Relaxed structures: PdNi2

In PdNi2, every Ni atom was replaced by Fe or Co. Each began in the structure of PdNi2, and the atoms and the lattice relaxed within its symmetry.

PdCo2 (C2/c), spin-polarized, relaxed in PBEsol (VASP):
{"group": "C2/c", "cell": {"a": 4.473, "b": 7.682, "c": 4.428, "beta": 109.76}, "sites": [["Co", "4e", 0, 0.2574, 0.75], ["Co", "4e", 0, 0.421, 0.25], ["Pd", "4e", 0, 0.0915, 0.25]]}
